Relaxed structures from a DFT study of interstitial Ni in HfO2 (P42/nmc)

They can include metastable forms and reference structures, such as a clean host or a free molecule. Learned potentials proposed many of the starting structures, and made any amorphous part.

A periodic cell (48 Hf and 96 O atoms), relaxed in r2SCAN:
144
Lattice="0 -7.1528 10.4038 7.1528 -10.7293 0 7.1528 10.7293 0" pbc="T T T"
O 4.413 -6.269 0.291
O 7.997 -6.243 0.288
O 4.405 -2.679 0.294
O 7.97 -2.679 0.291
O 11.578 -2.667 0.286
O 0.856 0.901 0.291
O 4.397 0.902 0.293
O 7.98 0.895 0.292
O 11.587 0.896 0.287
O 4.406 4.482 0.292
O 7.989 4.473 0.291
O 8.003 8.044 0.291
Hf 8.058 -8.035 1.29
Hf 4.489 -4.474 1.29
Hf 8.063 -4.462 1.307
Hf 11.638 -4.455 1.296
Hf 0.905 -0.887 1.293
Hf 4.479 -0.888 1.299
Hf 8.057 -0.891 1.3
Hf 11.633 -0.886 1.306
Hf 4.477 2.694 1.3
Hf 8.058 2.683 1.299
Hf 11.637 2.681 1.306
Hf 8.063 6.262 1.301
O 6.267 -8.056 2.309
O 9.834 -8.042 2.307
O 2.692 -4.471 2.31
O 6.265 -4.462 2.307
O 9.844 -4.475 2.308
O 2.683 -0.903 2.31
O 6.263 -0.888 2.308
O 9.84 -0.897 2.307
O 13.416 -0.9 2.307
O 6.263 2.682 2.307
O 9.843 2.683 2.308
O 6.266 6.25 2.309
O 8.06 -9.85 2.892
O 4.49 -6.264 2.889
O 8.056 -6.257 2.887
O 0.904 -2.695 2.89
O 4.484 -2.677 2.893
O 8.062 -2.687 2.89
O 11.637 -2.69 2.888
O 4.48 0.89 2.89
O 8.06 0.897 2.892
O 11.635 0.888 2.89
O 4.484 4.458 2.891
O 8.062 4.469 2.891
Hf 6.271 -9.843 3.894
Hf 2.696 -6.256 3.893
Hf 6.273 -6.266 3.909
Hf 9.846 -6.269 3.897
Hf 2.693 -2.69 3.89
Hf 6.268 -2.685 3.9
Hf 9.845 -2.686 3.905
Hf 13.422 -2.688 3.902
Hf 2.69 0.88 3.904
Hf 6.266 0.891 3.892
Hf 9.844 0.898 3.907
Hf 6.268 4.466 3.897
O 6.296 -11.627 4.909
O 6.308 -8.06 4.909
O 9.884 -8.057 4.905
O 2.736 -4.473 4.912
O 6.324 -4.474 4.905
O 9.875 -4.478 4.908
O 13.436 -4.475 4.91
O 2.728 -0.911 4.911
O 6.319 -0.891 4.906
O 9.87 -0.894 4.907
O 6.293 2.677 4.909
O 9.882 2.692 4.91
O 4.498 -9.836 5.493
O 8.098 -9.847 5.494
O 4.53 -6.259 5.491
O 8.085 -6.27 5.491
O 11.657 -6.264 5.492
O 0.923 -2.691 5.49
O 4.535 -2.688 5.492
O 8.096 -2.684 5.495
O 11.649 -2.682 5.491
O 4.505 0.882 5.49
O 8.1 0.901 5.492
O 8.079 4.473 5.492
Hf 8.045 -11.635 6.503
Hf 8.041 -8.058 6.503
Hf 11.623 -8.056 6.491
Hf 4.464 -8.049 6.503
Hf 0.888 -4.475 6.508
Hf 4.464 -4.475 6.505
Hf 8.041 -4.474 6.495
Hf 11.618 -4.474 6.496
Hf 4.47 -0.902 6.502
Hf 8.047 -0.893 6.495
Hf 11.618 -0.895 6.503
Hf 8.044 2.684 6.504
O 6.26 -11.626 7.509
O 9.839 -11.619 7.51
O 9.842 -8.055 7.507
O 2.68 -8.037 7.512
O 6.257 -8.047 7.509
O 2.681 -4.471 7.511
O 6.26 -4.48 7.508
O 9.835 -4.477 7.51
O 13.41 -4.456 7.512
O 6.264 -0.895 7.508
O 9.835 -0.895 7.512
O 6.26 2.678 7.51
O 8.045 -13.403 8.093
O 4.46 -9.833 8.092
O 8.04 -9.83 8.092
O 4.459 -6.255 8.093
O 8.041 -6.268 8.092
O 11.621 -6.255 8.091
O 0.882 -6.248 8.092
O 4.463 -2.681 8.092
O 8.041 -2.69 8.092
O 11.615 -2.681 8.092
O 4.472 0.891 8.089
O 8.044 0.897 8.092
Hf 6.257 -13.41 9.094
Hf 2.68 -9.838 9.107
Hf 6.255 -9.832 9.107
Hf 9.84 -9.824 9.09
Hf 2.678 -6.252 9.107
Hf 6.253 -6.252 9.097
Hf 9.833 -6.255 9.093
Hf 13.408 -6.253 9.104
Hf 2.683 -2.668 9.107
Hf 6.26 -2.674 9.103
Hf 9.832 -2.686 9.1
Hf 6.263 0.902 9.1
O 6.221 -15.194 10.112
O 6.179 -11.627 10.108
O 9.779 -11.605 10.109
O 2.621 -8.046 10.108
O 6.179 -8.04 10.108
O 9.773 -8.042 10.109
O 13.382 -8.041 10.11
O 2.621 -4.456 10.107
O 6.188 -4.465 10.107
O 9.769 -4.476 10.11
O 6.201 -0.886 10.11
O 9.779 -0.9 10.11

A periodic cell (48 Hf, 1 Ni and 96 O atoms, charge +3, atomic moments summing to 1 μB), relaxed in r2SCAN:
145
Lattice="0 -7.1528 10.4038 7.1528 -10.7293 0 7.1528 10.7293 0" pbc="T T T"
O 4.564 -6.365 0.237
O 8.035 -6.064 0.181
O 4.37 -2.799 0.221
O 7.924 0.876 0.202
O 11.739 0.882 0.216
O 7.901 4.334 0.245
O 4.402 4.613 0.21
O 8.071 7.88 0.191
O 7.814 -2.566 0.307
O 11.812 -2.597 0.308
O 1.142 0.91 0.493
O 3.999 0.909 0.591
Hf 7.995 -7.823 1.129
Hf 0.846 -1.091 1.133
Hf 4.489 -4.587 1.235
Hf 4.522 -1.07 1.222
Hf 4.526 2.884 1.208
Hf 11.636 -4.359 1.287
Hf 8.05 -4.33 1.299
Hf 11.647 -0.856 1.329
Hf 8.079 -0.845 1.346
Hf 8.065 2.61 1.317
Hf 11.652 2.628 1.305
Hf 8.035 6.114 1.25
Ni 2.615 0.906 1.876
O 9.819 -7.977 2.12
O 2.661 -0.946 2.129
O 6.322 -8.153 2.251
O 2.692 -4.55 2.28
O 6.249 -4.444 2.283
O 9.847 -4.397 2.329
O 9.862 -0.866 2.335
O 6.24 -0.816 2.277
O 13.477 -0.789 2.27
O 6.235 2.592 2.264
O 9.855 2.648 2.293
O 6.266 6.228 2.294
O 4.519 -6.33 2.849
O 8.07 -6.257 2.792
O 0.917 -2.681 2.797
O 4.45 -2.632 2.826
O 8.06 0.893 2.84
O 4.452 4.427 2.82
O 8.038 4.399 2.849
O 8.051 -2.617 2.871
O 11.666 -2.619 2.867
O 11.653 0.898 2.85
O 8.328 -9.837 3.084
O 4.299 0.867 3.094
Hf 6.332 -9.837 3.82
Hf 2.7 -6.296 3.83
Hf 6.224 0.89 3.844
Hf 6.314 -6.261 3.898
Hf 9.828 -6.182 3.901
Hf 2.678 -2.791 3.867
Hf 6.238 -2.681 3.895
Hf 13.464 -2.68 3.891
Hf 9.86 -2.624 3.884
Hf 9.858 0.91 3.877
Hf 6.231 4.47 3.9
Hf 2.742 0.854 4.435
O 6.454 -8.075 4.848
O 6.393 -11.604 4.875
O 2.702 -4.543 4.868
O 6.352 -4.47 4.864
O 13.374 -4.463 4.87
O 9.849 -4.406 4.899
O 6.17 -0.879 4.895
O 9.855 -0.842 4.922
O 6.121 2.658 4.87
O 9.861 2.679 4.889
O 9.863 -7.942 4.964
O 2.715 -1.076 4.994
O 4.561 -9.813 5.409
O 8.088 -6.207 5.422
O 11.63 -6.196 5.433
O 0.875 -2.768 5.419
O 4.536 -2.782 5.439
O 8.045 -2.621 5.447
O 11.655 -2.617 5.438
O 8.001 0.914 5.403
O 7.975 4.434 5.447
O 4.575 -6.296 5.465
O 8.18 -9.867 5.654
O 4.395 0.866 5.686
Hf 8.05 -4.409 6.438
Hf 11.627 -4.402 6.438
Hf 8.025 -11.743 6.503
Hf 4.437 -8.067 6.492
Hf 8.038 -7.984 6.489
Hf 11.648 -7.964 6.499
Hf 0.883 -4.533 6.488
Hf 4.458 -4.535 6.503
Hf 4.492 -1.029 6.522
Hf 8.047 -0.843 6.47
Hf 11.612 -0.842 6.473
Hf 8.049 2.663 6.482
O 2.667 -7.971 7.441
O 2.67 -4.54 7.425
O 6.242 -11.632 7.492
O 9.844 -8.067 7.532
O 6.245 -7.979 7.471
O 6.278 -4.512 7.479
O 9.844 -4.464 7.484
O 13.387 -4.489 7.474
O 6.277 -0.931 7.514
O 9.829 -0.91 7.491
O 6.269 2.734 7.482
O 9.83 -11.583 7.551
O 8.052 -13.392 8.008
O 4.439 -9.824 8.006
O 8.094 -6.287 8.004
O 11.592 -6.287 8.025
O 4.445 -2.678 8.028
O 11.618 -2.698 8.038
O 8.053 0.89 7.995
O 0.869 -6.227 8.111
O 8.039 -2.731 8.053
O 7.999 -9.773 8.15
O 4.453 -6.231 8.157
O 4.501 0.917 8.158
Hf 6.254 -13.379 9.039
Hf 9.831 -9.759 9.011
Hf 6.316 -6.259 8.968
Hf 13.358 -6.257 9.01
Hf 9.836 -2.786 9.021
Hf 2.666 -9.951 9.078
Hf 6.216 -9.814 9.083
Hf 9.837 -6.295 9.062
Hf 2.643 -6.24 9.092
Hf 6.249 -2.698 9.057
Hf 2.666 -2.525 9.094
Hf 6.277 0.86 9.078
O 6.454 -15.207 10.037
O 2.595 -8.136 9.978
O 5.922 -7.968 10.041
O 5.964 -4.535 10.048
O 2.596 -4.344 9.976
O 6.486 2.707 10.038
O 6.166 -11.61 10.066
O 9.829 -4.534 10.119
O 9.812 -1.051 10.094
O 6.269 -0.931 10.085
O 9.812 -11.448 10.162
O 9.833 -8.035 10.17

A periodic cell (20 Hf, 1 Ni and 40 O atoms), relaxed in r2SCAN:
61
Lattice="3.5764 7.1528 -5.2019 3.5764 7.1528 5.2019 7.1528 -3.5764 -5.2019" pbc="T T T"
O 9.814 2.69 -8.078
O 8.036 4.481 -7.543
Hf 6.264 4.451 -6.506
Hf 9.813 4.467 -6.511
O 6.246 6.25 -5.584
O 6.247 2.67 -5.476
O 9.848 2.694 -5.476
O 9.837 6.231 -5.451
O 13.412 9.806 -5.49
O 4.467 4.442 -4.975
O 8.059 0.914 -4.938
O 8.034 4.446 -4.942
O 8.135 8.042 -4.855
O 11.578 8.054 -4.929
Hf 7.983 -0.84 -3.885
Hf 4.489 2.68 -3.905
Hf 8.05 2.68 -3.897
Hf 4.414 6.193 -3.928
Hf 8.121 6.197 -3.886
Hf 11.629 6.276 -3.906
Ni 6.29 8.036 -3.9
Hf 11.623 9.837 -3.917
Hf 8.105 9.909 -3.93
O 6.254 6.179 -2.959
O 6.267 9.906 -2.956
O 2.683 2.645 -2.938
O 9.83 2.638 -2.886
O 6.268 2.72 -2.885
O 9.858 9.819 -2.875
O 6.234 -0.889 -2.841
O 9.867 6.248 -2.838
O 4.447 4.467 -2.363
O 8.075 11.621 -2.364
O 4.498 0.922 -2.293
O 8.02 0.892 -2.324
O 8.078 4.467 -2.327
O 11.638 8.031 -2.338
O 8.06 8.024 -2.226
O 4.459 8.055 -2.231
Hf 2.683 0.897 -1.383
Hf 6.248 4.474 -1.353
Hf 6.274 11.624 -1.352
Hf 6.26 0.882 -1.26
Hf 2.682 4.492 -1.305
Hf 9.837 4.486 -1.26
Hf 9.858 8.05 -1.309
Hf 6.259 8.05 -1.228
O 2.701 2.694 -0.379
O 6.263 2.716 -0.289
O 6.291 6.232 -0.316
O 6.227 9.865 -0.314
O 9.839 6.286 -0.249
O 4.476 4.503 0.225
O 0.814 0.901 0.346
O 8.094 4.466 0.271
O 4.506 8.046 0.33
O 8.01 8.05 0.331
Hf 8.045 6.245 1.296
Hf 4.458 6.264 1.297
O 6.263 6.292 2.263
O 4.447 8.014 2.91

A periodic cell (48 Hf, 1 Ni and 96 O atoms, charge -2), relaxed in r2SCAN:
145
Lattice="0 -7.1528 10.4038 7.1528 -10.7293 0 7.1528 10.7293 0" pbc="T T T"
O 11.686 -2.524 0.233
O 4.466 -6.209 0.333
O 8.222 -6.201 0.341
O 4.478 -2.692 0.314
O 8.158 -2.674 0.323
O 4.499 0.833 0.3
O 0.949 0.944 0.307
O 8.055 0.905 0.345
O 11.626 1.052 0.311
O 4.533 4.425 0.299
O 7.961 8.07 0.307
O 7.93 4.515 0.358
Hf 11.645 -4.392 0.937
Hf 8.052 -8.025 1.323
Hf 8.061 -0.881 1.33
Hf 0.868 -0.846 1.307
Hf 11.632 -0.778 1.319
Hf 4.456 2.646 1.336
Hf 8.04 2.704 1.312
Hf 4.442 -4.437 1.401
Hf 8.048 -4.434 1.38
Hf 4.478 -0.917 1.367
Hf 11.605 2.767 1.421
Hf 8.002 6.301 1.359
O 9.808 -8.268 2.249
O 9.958 -4.208 2.17
O 13.43 -0.479 2.198
O 6.281 -7.874 2.334
O 2.633 -4.367 2.33
O 6.263 -4.421 2.34
O 2.664 -0.875 2.314
O 6.289 -0.927 2.325
O 9.817 -0.784 2.336
O 9.79 2.861 2.339
O 6.142 6.309 2.278
O 6.292 2.67 2.354
O 4.451 -6.174 2.944
O 8.121 -6.131 2.938
O 4.45 -2.657 2.929
O 0.783 -2.644 2.905
O 11.76 -2.147 2.911
O 4.512 0.854 2.889
O 8.056 0.929 2.935
O 11.572 1.054 2.941
O 8.036 -9.764 2.966
O 8.089 -2.699 2.986
O 4.349 4.018 3.003
O 7.995 4.593 2.967
Ni 11.535 -4.779 3.344
Hf 10.037 -2.756 3.84
Hf 6.255 -9.934 3.943
Hf 6.267 -6.284 3.93
Hf 2.611 -2.692 3.913
Hf 2.697 0.904 3.865
Hf 6.271 0.924 3.925
Hf 6.185 4.396 3.915
Hf 2.635 -6.315 3.983
Hf 13.31 -2.906 4.014
Hf 6.289 -2.676 3.969
Hf 9.824 0.768 3.969
Hf 9.758 -6.245 4.161
O 6.286 -11.726 4.892
O 6.194 -8.065 4.926
O 2.74 -4.47 4.906
O 6.133 -4.504 4.919
O 2.598 -0.88 4.883
O 6.159 -0.836 4.896
O 9.883 2.583 4.928
O 9.639 -8.119 4.954
O 9.792 -0.999 4.992
O 6.28 2.678 5.011
O 9.49 -4.376 5.082
O 6.516 6.081 5.115
O 4.48 -9.915 5.533
O 7.882 -9.883 5.544
O 4.419 -6.298 5.526
O 0.951 -2.751 5.523
O 4.436 -2.651 5.52
O 8.062 0.85 5.503
O 4.399 0.922 5.487
O 11.452 -6.388 5.613
O 7.953 -6.279 5.578
O 11.669 -2.683 5.562
O 8.295 4.392 5.602
O 7.689 -2.667 5.655
Hf 8.047 -11.686 6.449
Hf 11.625 -4.535 6.374
Hf 4.483 -8.075 6.492
Hf 8.023 -8.119 6.51
Hf 4.472 -4.471 6.452
Hf 4.479 -0.887 6.513
Hf 8.043 -0.919 6.535
Hf 8.102 2.615 6.53
Hf 11.649 -8.128 6.63
Hf 0.885 -4.53 6.588
Hf 8.055 -4.457 6.619
Hf 11.629 -0.919 6.59
O 6.298 -11.635 7.544
O 9.802 -11.596 7.46
O 9.796 -8.061 7.548
O 6.245 -8.037 7.547
O 2.736 -4.429 7.539
O 6.271 -0.79 7.499
O 6.319 2.616 7.546
O 2.714 -8.07 7.552
O 9.926 -4.482 7.579
O 13.328 -4.477 7.583
O 6.194 -4.426 7.572
O 9.819 -0.902 7.575
O 8.039 -13.473 8.117
O 4.489 -9.886 8.133
O 8.031 -9.782 8.13
O 4.473 -6.287 8.113
O 0.897 -6.199 8.138
O 4.487 -2.562 8.11
O 4.463 0.936 8.094
O 8.099 0.913 8.118
O 11.646 -6.392 8.169
O 8.044 -6.161 8.159
O 8.072 -2.719 8.163
O 11.633 -2.553 8.172
Hf 6.262 -13.371 9.12
Hf 2.705 -9.832 9.141
Hf 6.274 -9.84 9.131
Hf 9.814 -9.735 9.095
Hf 2.708 -6.263 9.136
Hf 6.24 -6.281 9.132
Hf 9.854 -6.181 9.137
Hf 2.689 -2.704 9.078
Hf 6.253 -2.739 9.129
Hf 6.297 0.978 9.093
Hf 13.412 -6.161 9.157
Hf 9.865 -2.637 9.156
O 9.997 -11.582 9.985
O 6.207 -0.865 10.041
O 2.661 -8.06 10.136
O 6.318 -8.073 10.139
O 9.855 -7.973 10.142
O 13.454 -7.962 10.104
O 2.773 -4.47 10.103
O 6.273 -4.504 10.15
O 6.357 -15.118 10.167
O 6.357 -11.61 10.162
O 9.76 -4.406 10.166
O 9.778 -0.875 10.178

A periodic cell (48 Hf, 1 Ni and 96 O atoms, charge -2), relaxed in r2SCAN:
145
Lattice="0 -7.1528 10.4038 7.1528 -10.7293 0 7.1528 10.7293 0" pbc="T T T"
O 8.344 4.56 0.135
O 11.572 -2.409 0.175
O 8.088 1.149 0.246
O 8.207 -6.188 0.294
O 4.673 -2.646 0.298
O 8.129 -2.539 0.33
O 4.451 0.852 0.273
O 11.831 0.928 0.306
O 4.241 4.61 0.284
O 8.188 7.914 0.267
O 4.838 -6.252 0.375
O 1.067 0.869 0.352
Hf 11.449 -4.168 1.14
Hf 8.057 -7.998 1.239
Hf 8.009 -0.643 1.226
Hf 4.423 2.704 1.229
Hf 4.446 -4.445 1.267
Hf 8.038 -4.356 1.257
Hf 0.87 -0.958 1.256
Hf 4.423 -0.886 1.324
Hf 11.553 2.726 1.325
Hf 11.549 -0.762 1.376
Hf 7.758 2.927 1.35
Hf 7.885 6.197 1.389
Ni 5.797 4.679 1.632
O 2.66 -4.589 2.244
O 6.127 2.073 2.235
O 6.286 -8.16 2.269
O 9.808 -8.215 2.325
O 6.272 -4.558 2.273
O 9.852 -4.589 2.294
O 2.638 -1.181 2.254
O 6.263 -1.033 2.282
O 13.371 -0.977 2.269
O 9.762 -0.837 2.288
O 9.74 2.688 2.267
O 6.061 6.545 2.288
O 11.482 -2.585 2.834
O 8.031 -10.063 2.922
O 4.485 -6.38 2.895
O 8.057 -6.387 2.873
O 8.063 -2.862 2.918
O 0.838 -2.816 2.916
O 4.456 -2.845 2.895
O 8.016 0.731 2.942
O 11.587 0.888 2.899
O 4.348 0.517 2.963
O 4.482 4.153 3.022
O 8.05 4.437 2.982
Hf 6.246 -2.731 3.834
Hf 6.244 -9.84 3.876
Hf 2.715 -6.296 3.881
Hf 6.285 -6.283 3.859
Hf 9.816 -6.306 3.881
Hf 2.632 -2.715 3.864
Hf 9.785 -2.716 3.947
Hf 13.308 -2.691 3.855
Hf 6.168 0.795 3.865
Hf 2.614 0.87 3.922
Hf 9.761 0.869 3.893
Hf 6.257 4.417 4.079
O 6.259 -11.631 4.889
O 6.353 -8.064 4.879
O 9.874 -8.086 4.94
O 2.702 -4.521 4.897
O 6.346 -4.499 4.87
O 9.947 -4.531 4.885
O 13.393 -4.46 4.911
O 6.335 -0.998 4.92
O 2.688 -0.949 4.894
O 9.929 -0.907 4.882
O 6.34 2.573 4.896
O 9.849 2.672 4.919
O 8.089 -9.863 5.503
O 4.538 -9.822 5.497
O 4.522 -6.281 5.469
O 8.114 -6.277 5.459
O 0.921 -2.713 5.483
O 4.505 -2.725 5.483
O 8.174 -2.715 5.496
O 11.656 -2.695 5.469
O 4.518 0.841 5.486
O 8.154 0.849 5.505
O 8.028 4.453 5.538
O 11.713 -6.305 5.565
Hf 8.05 -11.681 6.491
Hf 4.449 -8.058 6.508
Hf 8.037 -8.071 6.479
Hf 11.6 -8.117 6.505
Hf 0.913 -4.475 6.523
Hf 4.442 -4.504 6.485
Hf 8 -4.508 6.476
Hf 11.645 -4.481 6.502
Hf 4.461 -0.961 6.499
Hf 8.006 -0.931 6.489
Hf 11.647 -0.899 6.469
Hf 8.066 2.638 6.493
O 6.232 -4.598 7.435
O 9.834 -11.695 7.479
O 6.268 -11.605 7.49
O 2.687 -8.087 7.511
O 6.257 -8 7.481
O 9.82 -8.019 7.513
O 13.428 -4.542 7.49
O 2.697 -4.407 7.507
O 9.813 -4.409 7.482
O 9.829 -0.948 7.466
O 6.243 -0.77 7.5
O 6.259 2.672 7.48
O 8.065 -6.206 8.049
O 8.037 -13.406 8.075
O 4.492 -9.811 8.083
O 8.047 -9.77 8.082
O 0.937 -6.273 8.109
O 4.428 -6.275 8.073
O 11.619 -6.238 8.119
O 7.943 -2.662 8.051
O 11.684 -2.699 8.068
O 4.537 -2.636 8.111
O 8.072 0.895 8.072
O 4.419 0.962 8.057
Hf 6.247 -6.198 9.021
Hf 9.799 -2.638 8.982
Hf 6.251 0.982 9
Hf 6.272 -13.361 9.128
Hf 2.688 -9.854 9.094
Hf 6.265 -9.759 9.114
Hf 9.794 -9.607 9.109
Hf 13.432 -6.22 9.088
Hf 9.822 -6.095 9.081
Hf 2.695 -2.6 9.1
Hf 2.68 -6.274 9.165
Hf 6.248 -2.565 9.265
O 6.543 -15.188 10.033
O 9.836 -11.437 10.042
O 6.174 -4.44 10.035
O 10.194 -4.369 10.027
O 10.246 -0.907 9.981
O 6.51 2.694 10.046
O 6.473 -11.547 10.062
O 2.743 -8.102 10.107
O 6.4 -7.941 10.067
O 9.775 -7.838 10.121
O 2.733 -4.449 10.079
O 6.136 -0.72 10.099

A periodic cell (20 Hf, 1 Ni and 40 O atoms, charge -1, atomic moments summing to 0.8 μB), relaxed in r2SCAN:
61
Lattice="3.5764 7.1528 -5.2019 3.5764 7.1528 5.2019 7.1528 -3.5764 -5.2019" pbc="T T T"
O 10.089 2.81 -7.95
O 8.13 4.448 -7.404
Hf 6.195 4.43 -6.606
Hf 9.893 4.512 -6.33
O 6.593 2.672 -5.678
O 6.324 6.152 -5.461
O 9.795 2.666 -5.427
O 9.933 6.413 -5.396
O 13.861 9.857 -5.42
O 4.652 4.296 -4.972
O 8.091 0.811 -4.856
O 7.978 8.012 -4.935
O 8.28 4.533 -4.804
O 11.95 8.17 -4.757
O 4.831 8.038 -4.654
Hf 8.018 2.663 -4.016
Hf 4.597 6.109 -3.977
Hf 8.055 9.879 -3.989
Hf 11.638 6.34 -3.919
Hf 4.348 2.629 -3.843
Hf 8.125 6.293 -3.834
Hf 8.026 -0.933 -3.733
Hf 11.796 9.93 -3.569
O 6.238 2.471 -3.076
O 9.85 10.094 -3.077
O 6.349 9.825 -2.853
O 6.148 -0.845 -2.842
O 9.729 2.686 -2.836
O 2.603 2.751 -2.792
O 9.948 6.323 -2.79
O 6.264 6.433 -2.823
O 4.261 0.87 -2.413
O 4.53 4.433 -2.419
O 7.983 4.755 -2.329
O 8.218 8.127 -2.348
O 7.969 11.683 -2.34
O 8.02 0.665 -2.238
O 11.681 8.228 -2.232
O 4.509 8.373 -2.059
Hf 6.067 0.844 -1.463
Hf 6.404 8.128 -1.394
Hf 9.696 4.339 -1.296
Hf 2.777 4.493 -1.258
Hf 6.236 4.595 -1.258
Hf 9.941 7.901 -1.178
Hf 6.2 11.672 -1.247
Hf 2.608 0.892 -1.106
Ni 7.66 2.547 -0.703
O 5.774 2.713 -0.538
O 2.807 2.744 -0.264
O 9.973 6.119 -0.203
O 6.354 6.392 -0.241
O 6.285 9.786 -0.186
O 8.234 8.066 0.232
O 4.479 4.614 0.251
O 8.116 4.467 0.353
O 4.312 8.066 0.483
Hf 7.983 6.284 1.287
Hf 4.404 6.288 1.437
O 6.253 6.089 2.305
O 4.464 7.886 3.065

A periodic cell (20 Hf, 1 Ni and 40 O atoms, charge +4), relaxed in HSE06:
61
Lattice="3.5764 7.1528 -5.2019 3.5764 7.1528 5.2019 7.1528 -3.5764 -5.2019" pbc="T T T"
O 9.87 2.766 -8.071
O 8.033 4.445 -7.659
Hf 6.232 4.434 -6.568
Hf 9.863 4.461 -6.555
O 6.31 6.156 -5.566
O 6.187 2.682 -5.469
O 9.91 2.678 -5.47
O 9.77 6.319 -5.473
O 13.61 9.922 -5.485
O 7.962 0.99 -5.157
O 8.134 4.372 -5.158
O 4.452 4.392 -5.075
O 11.638 8.159 -5.086
O 4.921 8.037 -4.559
O 7.599 8.055 -4.559
Hf 7.981 -0.693 -4.07
Hf 8.116 6.055 -4.07
Hf 8.051 2.682 -3.996
Hf 4.413 6.067 -3.997
Hf 8.111 10.022 -3.995
Hf 4.534 2.685 -3.85
Hf 11.639 6.405 -3.872
Hf 11.627 9.833 -3.872
Ni 6.261 8.048 -3.29
O 6.285 6.241 -3.071
O 6.237 9.857 -3.076
O 6.334 -1.007 -2.864
O 2.702 2.632 -2.892
O 9.761 6.378 -2.866
O 9.807 9.751 -2.868
O 6.326 2.645 -2.844
O 9.776 2.719 -2.845
O 8.124 0.851 -2.541
O 4.513 4.474 -2.471
O 7.976 4.513 -2.54
O 11.642 8.072 -2.457
O 8.014 11.618 -2.472
O 4.535 0.877 -2.167
O 4.806 7.979 -2.126
O 7.714 8.123 -2.125
Hf 6.406 0.872 -1.433
Hf 2.716 4.5 -1.371
Hf 9.693 4.489 -1.433
Hf 9.812 8.053 -1.353
Hf 2.684 0.894 -1.312
Hf 6.245 4.389 -1.293
Hf 6.279 11.699 -1.292
Hf 6.26 8.046 -0.687
O 2.632 2.782 -0.367
O 6.066 2.593 -0.28
O 9.903 6.195 -0.27
O 6.334 6.13 -0.178
O 6.183 9.96 -0.181
O 8.035 4.356 0.116
O 4.491 4.543 0.127
O 8.082 7.996 0.424
O 4.438 8.092 0.425
Hf 8.037 6.108 1.329
Hf 4.413 6.251 1.349
O 6.244 6.315 2.312
O 4.411 8.076 3.035

A periodic cell (20 Hf, 1 Ni and 40 O atoms, charge +3, net moment 1 μB), relaxed in HSE06:
61
Lattice="3.5764 7.1528 -5.2019 3.5764 7.1528 5.2019 7.1528 -3.5764 -5.2019" pbc="T T T"
O 9.873 2.747 -8.088
O 8.051 4.44 -7.637
Hf 6.237 4.434 -6.564
Hf 9.886 4.464 -6.565
O 6.238 6.164 -5.557
O 6.203 2.667 -5.471
O 9.892 2.7 -5.477
O 9.784 6.298 -5.478
O 13.56 9.879 -5.499
O 8.004 0.972 -5.128
O 4.451 4.383 -5.069
O 8.094 4.401 -5.118
O 11.618 8.14 -5.069
O 4.775 8.053 -4.676
O 7.673 8.04 -4.625
Hf 7.973 -0.726 -4.057
Hf 8.053 2.683 -4.007
Hf 4.422 6.094 -4.034
Hf 8.132 6.09 -4.032
Hf 8.103 10.002 -4.014
Hf 11.651 6.39 -3.881
Hf 11.636 9.832 -3.877
Hf 4.525 2.69 -3.839
Ni 6.246 8.044 -3.296
O 6.275 6.241 -3.061
O 6.244 9.846 -3.062
O 6.31 -0.978 -2.871
O 2.696 2.66 -2.878
O 6.328 2.656 -2.853
O 9.777 2.709 -2.857
O 9.803 6.338 -2.874
O 9.816 9.779 -2.888
O 8.105 0.843 -2.509
O 4.513 4.477 -2.461
O 8.002 4.524 -2.491
O 8.012 11.611 -2.463
O 11.638 8.078 -2.449
O 4.52 0.891 -2.163
O 4.726 8.003 -2.122
O 7.842 8.085 -2.097
Hf 6.385 0.876 -1.412
Hf 2.714 4.507 -1.365
Hf 9.729 4.487 -1.4
Hf 9.806 8.06 -1.369
Hf 2.676 0.894 -1.282
Hf 6.251 4.414 -1.31
Hf 6.271 11.672 -1.319
Hf 6.282 8.045 -0.756
O 2.678 2.776 -0.357
O 6.092 2.624 -0.295
O 9.875 6.23 -0.278
O 6.331 6.143 -0.186
O 6.184 9.946 -0.192
O 8.051 4.374 0.143
O 4.483 4.552 0.135
O 4.481 8.084 0.431
O 8.028 8.01 0.472
Hf 8.033 6.12 1.332
Hf 4.428 6.26 1.357
O 6.253 6.272 2.327
O 4.424 8.041 3

A periodic cell (20 Hf, 1 Ni and 40 O atoms, charge +2, net moment 2 μB), relaxed in HSE06:
61
Lattice="3.5764 7.1528 -5.2019 3.5764 7.1528 5.2019 7.1528 -3.5764 -5.2019" pbc="T T T"
O 9.861 2.741 -8.089
O 8.045 4.45 -7.617
Hf 9.893 4.476 -6.562
Hf 6.268 4.433 -6.524
O 6.212 2.656 -5.486
O 9.854 2.715 -5.479
O 6.224 6.184 -5.541
O 9.782 6.286 -5.473
O 13.533 9.844 -5.496
O 8.011 0.961 -5.075
O 4.45 4.376 -5.055
O 8.061 4.421 -5.063
O 11.599 8.119 -5.03
O 7.78 8.044 -4.727
O 4.719 8.053 -4.723
Hf 7.993 -0.735 -4
Hf 8.062 2.688 -3.972
Hf 4.426 6.088 -4.016
Hf 8.119 6.114 -3.981
Hf 8.102 10.004 -4.014
Hf 11.642 6.37 -3.886
Hf 11.635 9.835 -3.89
Hf 4.502 2.671 -3.846
Ni 6.257 8.043 -3.411
O 6.258 6.087 -3.006
O 6.27 9.994 -3.006
O 6.294 -0.967 -2.867
O 2.672 2.603 -2.886
O 9.806 2.646 -2.87
O 6.306 2.72 -2.873
O 9.82 6.328 -2.867
O 9.819 9.764 -2.895
O 8.04 0.884 -2.452
O 4.441 4.44 -2.439
O 8.074 4.482 -2.441
O 11.64 8.063 -2.422
O 8.091 11.646 -2.442
O 4.531 0.928 -2.222
O 4.662 8.029 -2.161
O 7.864 8.028 -2.165
Hf 6.244 4.462 -1.384
Hf 9.799 8.047 -1.365
Hf 6.29 11.63 -1.382
Hf 2.687 0.896 -1.308
Hf 6.343 0.901 -1.349
Hf 2.687 4.519 -1.327
Hf 9.772 4.465 -1.34
Hf 6.263 8.042 -0.852
O 6.125 2.674 -0.304
O 2.674 2.762 -0.342
O 9.885 6.235 -0.27
O 6.305 6.164 -0.195
O 6.188 9.922 -0.212
O 4.462 4.562 0.148
O 8.066 4.403 0.176
O 8.027 8.011 0.405
O 4.477 8.078 0.4
Hf 8.05 6.147 1.323
Hf 4.466 6.268 1.361
O 6.287 6.328 2.327
O 4.425 8.007 2.977
